Relaxed structures: Sn2Si4CGe5

One point defect at a time was put into Sn2Si4CGe5: Ge vacancy (site 2 of 5); Ge interstitial; Sn interstitial. The perfect cell has 24 atoms. Its lattice was held, and the atoms relaxed.

Sn2Si4CGe5 (P1), relaxed in PBE (VASP):
24
Lattice="0 7.9224 0 2.3316 3.9612 -6.4607 -7.9882 -1.9806 -6.3998" pbc="T T T"
Si -3.503 5.944 -9.98
Si -3.503 9.905 -9.98
Ge -4.555 3.963 -9.024
Ge -4.555 7.924 -9.024
Ge -1.343 5.943 -8.911
Ge -1.343 9.905 -8.911
Si -1.111 5.942 -6.54
Si -1.111 9.903 -6.54
Sn -4.825 0.001 -6.267
Sn -4.825 3.962 -6.267
Si -7.682 1.979 -6.194
Si -7.682 5.94 -6.194
Ge -2.18 3.961 -5.67
Ge 1.256 5.939 -5.712
Ge -2.18 7.922 -5.67
Ge 1.256 9.9 -5.712
C -5.89 1.982 -5.452
C -5.89 5.944 -5.452
Si 1.166 5.939 -3.29
Si 1.166 9.9 -3.29
Sn -2.157 3.963 -3.085
Sn -2.157 7.924 -3.085
Ge 0.296 3.958 -2.224
Ge 0.296 7.919 -2.224

A neutral Ge vacancy (site 2 of 5) in Sn2Si4CGe5 (P1), 24-atom cell, relaxed in r2SCAN (VASP):
23
Lattice="0 7.8495 0 2.3024 3.9248 -6.3942 -7.9112 -1.9624 -6.3423" pbc="T T T"
Si -5.318 9.821 -12.445
Si -3.489 5.912 -9.792
Si -3.436 9.794 -9.763
Si -6.754 3.966 -9.537
Ge -4.457 3.916 -8.757
Ge -1.226 6.216 -8.814
Ge -4.596 7.881 -8.829
Ge -1.193 9.44 -8.821
Si -1.107 5.914 -6.377
Si -1.095 9.774 -6.402
Sn -4.741 0.006 -6.097
Si -7.625 1.963 -6.135
Sn -4.729 3.938 -6.006
Ge 1.241 5.92 -5.596
Ge 1.235 9.787 -5.618
Ge -2.117 7.852 -5.467
C -5.863 1.961 -5.338
C -5.856 5.907 -5.294
Sn -2.079 3.912 -4.81
Si 1.058 9.77 -3.232
Sn -2.296 -0.022 -2.899
Ge 0.259 3.935 -2.276
Ge 0.199 7.841 -2.12

A neutral Ge vacancy (site 2 of 5) in Sn2Si4CGe5 (P1), 24-atom cell, relaxed in PBE (VASP):
23
Lattice="0 7.9224 0 2.3316 3.9612 -6.4607 -7.9882 -1.9806 -6.3998" pbc="T T T"
Si -5.352 9.905 -12.561
Si -3.517 5.983 -9.885
Si -3.468 9.884 -9.867
Si -6.807 3.998 -9.639
Ge -1.223 6.359 -8.914
Ge -4.66 7.97 -8.902
Ge -1.2 9.454 -8.936
Ge -4.491 3.961 -8.842
Si -1.114 5.979 -6.456
Si -1.11 9.867 -6.489
Si -7.671 1.975 -6.17
Sn -4.792 0.012 -6.13
Sn -4.791 3.978 -6.058
Ge 1.258 5.969 -5.667
Ge 1.246 9.871 -5.692
Ge -2.118 7.931 -5.501
C -5.921 1.993 -5.361
C -5.923 5.961 -5.334
Sn -2.088 3.956 -4.908
Si 1.052 9.828 -3.282
Sn -2.365 -0.018 -2.896
Ge 0.345 3.954 -2.266
Ge 0.18 7.893 -2.136

A neutral Ge interstitial in Sn2Si4CGe5 (P1), 24-atom cell, relaxed in r2SCAN (VASP):
25
Lattice="0 7.8495 0 2.3024 3.9248 -6.3942 -7.9112 -1.9624 -6.3423" pbc="T T T"
Si -5.364 5.776 -12.487
Si -5.402 9.815 -12.541
Si -3.529 9.827 -9.941
Si -3.508 5.878 -9.83
Si -6.765 3.868 -9.504
Ge -4.476 3.942 -8.946
Ge -1.3 5.879 -8.928
Ge -4.533 7.855 -8.915
Ge -1.321 9.73 -8.926
Ge -3.403 2.656 -7.136
Si -1.008 5.957 -6.586
Si -0.838 9.678 -6.545
Sn -4.767 0.057 -6.211
Sn -5.171 3.931 -5.886
Ge -1.779 3.901 -5.829
Ge -2.126 7.833 -5.659
Ge 1.188 5.863 -5.591
Ge 1.347 9.724 -5.609
C -5.973 5.95 -5.409
C -6.003 1.833 -5.286
Sn -2.12 3.875 -3.281
Si 1.133 9.768 -3.226
Sn -2.152 7.799 -3.105
Ge 0.233 3.859 -2.173
Ge 0.245 7.812 -2.191

A neutral Ge interstitial in Sn2Si4CGe5 (P1), 24-atom cell, relaxed in PBE (VASP):
25
Lattice="0 7.9224 0 2.3316 3.9612 -6.4607 -7.9882 -1.9806 -6.3998" pbc="T T T"
Si -5.44 9.907 -12.667
Si -5.393 5.846 -12.607
Si -3.569 9.922 -10.051
Si -3.539 5.943 -9.941
Ge -4.521 3.99 -9.027
Ge -1.326 5.922 -9.001
Ge -4.565 7.933 -9.002
Ge -1.335 9.823 -9.015
Ge -3.413 2.585 -7.247
Si -1.032 6.015 -6.64
Si -0.841 9.781 -6.594
Sn -4.844 0.027 -6.252
Sn -5.185 3.984 -5.986
Ge -1.847 3.944 -5.865
Ge 1.208 5.925 -5.667
Ge -2.153 7.917 -5.704
Ge 1.375 9.825 -5.664
C -6.036 6.001 -5.455
C -6.044 1.866 -5.34
Sn -2.14 3.895 -3.278
Si 1.152 9.866 -3.261
Si 1.162 5.886 -3.218
Sn -2.165 7.875 -3.114
Ge 0.257 3.904 -2.191
Ge 0.271 7.884 -2.217

A neutral Sn interstitial in Sn2Si4CGe5 (P1), 24-atom cell, relaxed in r2SCAN (VASP):
25
Lattice="0 7.8495 0 2.3024 3.9248 -6.3942 -7.9112 -1.9624 -6.3423" pbc="T T T"
Si -5.521 2.243 -12.631
Si -3.421 5.83 -10.037
Ge -4.439 3.651 -9.886
Si -6.721 0.099 -9.594
Ge -1.351 5.946 -8.872
Ge -4.555 7.601 -8.803
Ge -1.192 9.833 -8.538
Si -3.574 1.989 -8.384
Sn -4.716 3.58 -6.706
Si -1.276 5.941 -6.52
Sn -4.88 0.12 -6.208
Si -7.629 2.054 -6.184
Si -0.941 9.771 -6.221
Ge 0.997 6.087 -5.761
Ge -2.175 3.887 -5.713
Ge -2.287 7.863 -5.574
Ge 1.368 9.936 -5.618
C -5.849 1.993 -5.513
C -6.356 -1.156 -5.245
Sn -5.21 5.054 -4.433
Si 1.142 5.943 -3.353
Sn -2.142 3.957 -3.142
Sn -2.156 0.034 -3.023
Ge 0.321 7.917 -2.271
Ge 0.282 4.019 -2.241

A neutral Sn interstitial in Sn2Si4CGe5 (P1), 24-atom cell, relaxed in PBE (VASP):
25
Lattice="0 7.9224 0 2.3316 3.9612 -6.4607 -7.9882 -1.9806 -6.3998" pbc="T T T"
Si -5.549 2.252 -12.736
Si -3.454 5.876 -10.144
Ge -4.458 3.662 -9.979
Si -6.773 0.106 -9.681
Ge -1.353 6.042 -8.984
Ge -4.587 7.664 -8.885
Ge -1.18 9.95 -8.621
Si -3.589 1.999 -8.427
Sn -4.871 3.609 -6.815
Si -1.284 6.006 -6.606
Sn -4.942 0.113 -6.255
Si -0.954 9.872 -6.279
Si -7.724 2.054 -6.223
Ge -2.249 3.937 -5.833
Ge 1.009 6.123 -5.81
Ge 1.384 10.027 -5.67
C -5.934 2.001 -5.56
Ge -2.306 7.942 -5.633
C -6.401 -1.198 -5.274
Sn -5.216 5.072 -4.444
Si 1.176 5.998 -3.377
Sn -2.139 4.026 -3.22
Sn -2.154 0.068 -3.05
Ge 0.299 4.059 -2.25
Ge 0.351 7.994 -2.279
